Relaxed structures: La2Rh4CuSn3

One point defect at a time was put into La2Rh4CuSn3: Sn-on-Rh antisite (site 3 of 3); La vacancy. The perfect cell has 30 atoms. Its lattice was held, and the atoms relaxed.

A neutral Sn-on-Rh antisite (site 3 of 3) in La2Rh4CuSn3 (P-4m2), 30-atom cell, relaxed in r2SCAN:
30
Lattice="4.367 4.367 0 4.367 -8.7339 0 0 0 -10.9582" pbc="T T T"
Rh 6.493 -6.48 -10.919
Rh 4.454 -4.414 -10.939
Rh 8.647 -4.32 -10.939
Rh 6.608 -2.253 -10.919
Rh 2.183 -2.183 -10.942
Rh 4.367 0 -10.912
Sn 2.266 -4.415 -9.589
Sn 2.101 0.048 -9.589
Sn 6.55 -4.367 -9.379
La 4.345 -2.089 -8.288
La 4.389 2.089 -8.288
La 4.367 -6.55 -7.868
Rh 2.157 -4.294 -7.018
Rh 2.21 -0.073 -7.018
Rh 6.55 -4.367 -6.792
Sn 4.301 -3.959 -5.56
Sn 4.367 0 -5.556
Sn 4.433 3.959 -5.56
Cu 2.183 -2.183 -5.498
Cu 6.361 -2.056 -5.493
Cu 2.372 2.056 -5.493
Sn 4.367 -6.55 -4.299
Rh 4.26 -2.006 -3.873
Rh 4.474 2.006 -3.873
La 6.55 -4.367 -2.95
La 2.237 -0.081 -2.81
La 6.497 0.081 -2.81
Sn 4.367 -6.55 -1.429
Sn 4.426 -2.218 -1.323
Sn 4.308 2.218 -1.323

A neutral Sn-on-Rh antisite (site 3 of 3) in La2Rh4CuSn3 (P-4m2), 30-atom cell, relaxed in PBEsol:
30
Lattice="4.2966 4.2966 0 4.2966 -8.5932 0 0 0 -11.0335" pbc="T T T"
Rh 6.376 -6.367 -10.996
Rh 4.395 -4.351 -11.022
Rh 8.495 -4.243 -11.022
Rh 6.514 -2.226 -10.996
Rh 2.148 -2.148 -11.018
Rh 4.297 0 -10.976
Sn 2.24 -4.352 -9.65
Sn 2.056 0.055 -9.65
Sn 6.445 -4.297 -9.417
La 4.266 -2.054 -8.349
La 4.327 2.054 -8.349
La 4.297 -6.445 -7.877
Rh 2.156 -4.193 -7.096
Rh 2.14 -0.104 -7.096
Rh 6.445 -4.297 -6.841
Sn 4.24 -3.853 -5.569
Sn 4.297 0 -5.646
Sn 4.353 3.853 -5.569
Cu 2.148 -2.148 -5.495
Cu 6.277 -1.995 -5.549
Cu 2.317 1.995 -5.549
Sn 4.297 -6.445 -4.331
Rh 4.226 -1.904 -3.871
Rh 4.368 1.904 -3.871
La 6.445 -4.297 -2.985
La 2.112 -4.207 -2.828
La 2.185 -0.089 -2.828
Sn 4.297 -6.445 -1.48
Sn 4.361 -2.18 -1.337
Sn 4.232 2.18 -1.337

A neutral La vacancy in La2Rh4CuSn3 (P-4m2), 30-atom cell, relaxed in r2SCAN:
29
Lattice="4.367 4.367 0 4.367 -8.7339 0 0 0 -10.9582" pbc="T T T"
Rh 8.672 -4.41 -10.956
Rh 6.57 -6.506 -10.932
Rh 2.161 -2.172 -10.945
Rh 6.507 -2.228 -10.945
Rh 4.342 0.009 -10.916
Sn 2.234 -4.41 -9.546
Sn 2.095 0.052 -9.517
Sn 6.54 -4.363 -9.428
La 4.371 -2.159 -8.042
La 4.333 2.161 -8.046
Rh 2.363 -0.08 -6.906
Rh 6.359 0.078 -6.938
Rh 6.508 -4.361 -6.829
Sn 4.439 -8.502 -5.684
Sn 4.235 -4.569 -5.626
Cu 6.492 -6.579 -5.506
Cu 6.574 -2.142 -5.507
Cu 2.169 -2.192 -5.425
Sn 4.376 0.023 -5.269
Rh 4.401 -2.366 -4.064
Rh 4.301 2.42 -4.077
Rh 4.35 -6.564 -3.931
La 6.528 -4.355 -2.991
La 2.231 -4.364 -2.787
La 2.109 -0.011 -2.833
Sn 4.346 -2.143 -1.425
Sn 4.347 2.156 -1.437
Sn 4.361 -6.554 -1.318
Rh 4.406 -4.324 -0.003

A neutral La vacancy in La2Rh4CuSn3 (P-4m2), 30-atom cell, relaxed in PBEsol:
29
Lattice="4.2966 4.2966 0 4.2966 -8.5932 0 0 0 -11.0335" pbc="T T T"
Rh 6.476 -6.402 -11.01
Rh 6.391 -2.192 -11.024
Rh 2.126 -2.136 -11.023
Rh 4.271 0.01 -10.977
Sn 2.211 -4.339 -9.593
Sn 2.048 0.053 -9.563
Sn 6.435 -4.294 -9.473
La 4.309 -2.127 -8.067
La 4.255 2.128 -8.065
Rh 2.375 -0.085 -6.973
Rh 6.202 0.085 -7.005
Rh 6.406 -4.288 -6.892
Sn 4.391 -8.338 -5.745
Sn 4.146 -4.524 -5.697
Cu 6.402 -6.47 -5.539
Cu 2.135 -2.156 -5.457
Cu 6.452 -2.107 -5.537
Sn 4.304 0.019 -5.252
Rh 4.324 -2.371 -4.079
Rh 4.239 2.417 -4.093
Rh 4.279 -6.457 -3.928
La 6.421 -4.285 -3.05
La 2.054 -0.003 -2.866
La 2.218 -4.3 -2.82
Sn 4.27 -2.089 -1.462
Sn 4.282 2.102 -1.476
Sn 4.291 -6.449 -1.331
Rh 8.527 -4.357 -0.006
Rh 4.342 -4.237 -0.013
